Relaxed structures: Ge11Si

One point defect at a time was put into Ge11Si: Si-on-Ge antisite (site 3 of 6); Ge interstitial; Cu interstitial. The perfect cell has 24 atoms. Its lattice was held, and the atoms relaxed.

A neutral Si-on-Ge antisite (site 3 of 6) in Ge11Si (P-4m2), 24-atom cell, relaxed in r2SCAN:
24
Lattice="-4.0016 4.0016 0 -4.0016 -4.0016 0 4.0016 0 16.9131" pbc="T T T"
Si -2.001 -1.994 0.014
Si -2.001 1.994 0.014
Ge -4.002 -2.001 1.377
Ge -4.002 2.001 1.377
Ge -4.029 0 2.808
Ge 0.027 0 2.808
Si -6.002 0 4.2
Ge -2.001 0 4.201
Ge -2.001 -2.029 5.594
Ge -2.001 2.029 5.594
Ge -4.002 -2.001 7.02
Ge -4.002 2.001 7.02
Ge -3.994 0 8.442
Ge -0.008 0 8.442
Ge -2.001 0 9.874
Ge 2.001 0 9.858
Ge -2.001 -2.005 11.289
Ge -2.001 2.005 11.289
Ge 0 -2.001 12.713
Ge 0 2.001 12.713
Ge -3.998 0 14.135
Ge -0.004 0 14.135
Ge -2.001 0 15.571
Ge 2.001 0 15.557

A neutral Si-on-Ge antisite (site 3 of 6) in Ge11Si (P-4m2), 24-atom cell, relaxed in PBEsol:
24
Lattice="-4.0024 4.0024 0 -4.0024 -4.0024 0 4.0024 0 16.8873" pbc="T T T"
Si -2.001 -1.993 0.015
Si -2.001 1.993 0.015
Ge -4.002 -2.001 1.374
Ge -4.002 2.001 1.374
Ge -4.031 0 2.803
Ge 0.028 0 2.803
Si -6.004 0 4.191
Ge -2.001 0 4.192
Ge -2.001 -2.03 5.582
Ge -2.001 2.03 5.582
Ge -4.002 -2.001 7.007
Ge -4.002 2.001 7.007
Ge -3.993 0 8.428
Ge -0.009 0 8.428
Ge 2.001 0 9.841
Ge -2.001 0 9.861
Ge -2.001 -2.007 11.273
Ge -2.001 2.007 11.273
Ge 0 -2.001 12.695
Ge 0 2.001 12.695
Ge -3.997 0 14.116
Ge -0.005 0 14.116
Ge 2.001 0 15.534
Ge -2.001 0 15.552

A neutral Ge interstitial in Ge11Si (P-4m2), 24-atom cell, relaxed in r2SCAN:
25
Lattice="-4.0016 4.0016 0 -4.0016 -4.0016 0 4.0016 0 16.9131" pbc="T T T"
Si -5.951 1.762 0.05
Si -5.933 -0.808 0.765
Ge -3.954 -1.989 1.373
Ge -4.058 1.996 1.546
Ge -3.827 -0.048 2.886
Ge 0.008 0.065 2.868
Ge -5.922 -0.007 4.196
Ge -1.921 0.022 4.351
Ge -1.962 -2.04 5.639
Ge -1.965 2.034 5.672
Ge -3.96 -2.053 7.041
Ge -3.979 1.945 7.034
Ge -3.975 -0.058 8.422
Ge 0.008 -0.073 8.419
Ge -1.987 -0.09 9.806
Ge 2.012 -0.115 9.8
Ge -2.042 -2.112 11.162
Ge -1.987 1.882 11.21
Ge -0.042 -2.192 12.51
Ge 0.007 1.811 12.627
Ge 0.102 -0.277 13.964
Ge -4.062 -0.146 13.984
Ge -1.956 0.022 15.268
Ge 2.039 -0.247 15.53
Ge 0.822 1.823 15.998

A neutral Ge interstitial in Ge11Si (P-4m2), 24-atom cell, relaxed in PBEsol:
25
Lattice="-4.0024 4.0024 0 -4.0024 -4.0024 0 4.0024 0 16.8873" pbc="T T T"
Si -5.962 1.786 0.043
Si -5.987 -0.751 0.802
Ge -4.015 -2.031 1.302
Ge -4.069 1.947 1.552
Ge 0.005 0.046 2.839
Ge -3.828 -0.116 2.859
Ge -5.923 -0.022 4.165
Ge -1.922 0.006 4.337
Ge -1.963 -2.059 5.619
Ge -1.973 2.029 5.652
Ge -3.962 -2.063 7.022
Ge -3.983 1.936 7.02
Ge -3.969 -0.064 8.408
Ge 0.015 -0.08 8.405
Ge -1.979 -0.084 9.794
Ge 2.022 -0.11 9.791
Ge -2.044 -2.101 11.155
Ge -1.969 1.889 11.203
Ge -0.03 -2.179 12.489
Ge 0.016 1.817 12.639
Ge 0.154 -0.276 13.967
Ge -4.044 -0.12 13.977
Ge -1.919 0.026 15.254
Ge 2.078 -0.185 15.563
Ge 0.755 1.866 15.957

A neutral Cu interstitial in Ge11Si (P-4m2), 24-atom cell, relaxed in r2SCAN:
25
Lattice="-4.0016 4.0016 0 -4.0016 -4.0016 0 4.0016 0 16.9131" pbc="T T T"
Si -2.085 -1.921 0.03
Si -2.076 2.081 0.03
Ge -4.082 -1.921 1.401
Ge -4.082 2.081 1.427
Ge -4.082 0.072 2.824
Ge -0.08 0.088 2.824
Ge -6.082 0.08 4.223
Ge -2.081 0.08 4.223
Ge -2.078 -1.921 5.629
Ge -2.083 2.081 5.629
Ge -4.082 -1.921 7.031
Ge -4.082 2.081 7.037
Ge -4.082 0.079 8.439
Ge -0.08 0.081 8.439
Ge -2.081 0.08 9.844
Ge 1.921 0.08 9.844
Ge -2.082 -1.921 11.246
Ge -2.08 2.081 11.246
Ge -0.08 -1.921 12.655
Ge -0.08 2.081 12.655
Ge -4.082 0.088 14.091
Ge -0.08 0.072 14.091
Ge -2.081 0.08 15.56
Ge 1.921 0.08 15.56
Cu -0.08 2.081 15.622

A neutral Cu interstitial in Ge11Si (P-4m2), 24-atom cell, relaxed in PBEsol:
25
Lattice="-4.0024 4.0024 0 -4.0024 -4.0024 0 4.0024 0 16.8873" pbc="T T T"
Si -6.075 -1.921 0.032
Si -2.09 -1.921 0.032
Ge -4.082 -1.921 1.402
Ge -4.082 2.081 1.417
Ge -4.082 0.075 2.817
Ge -0.08 0.085 2.817
Ge -6.084 0.08 4.215
Ge -2.081 0.08 4.215
Ge -2.08 -1.921 5.619
Ge -2.083 2.081 5.619
Ge -4.082 -1.921 7.022
Ge -4.082 2.081 7.024
Ge -4.082 0.081 8.426
Ge -0.08 0.079 8.426
Ge -2.081 0.08 9.83
Ge 1.921 0.08 9.83
Ge -2.088 -1.921 11.231
Ge -2.074 2.081 11.231
Ge -0.08 -1.921 12.628
Ge -0.08 2.081 12.65
Ge -4.082 0.098 14.071
Ge -0.08 0.062 14.071
Ge -2.081 0.08 15.54
Ge 1.921 0.08 15.54
Cu -0.08 2.081 15.588
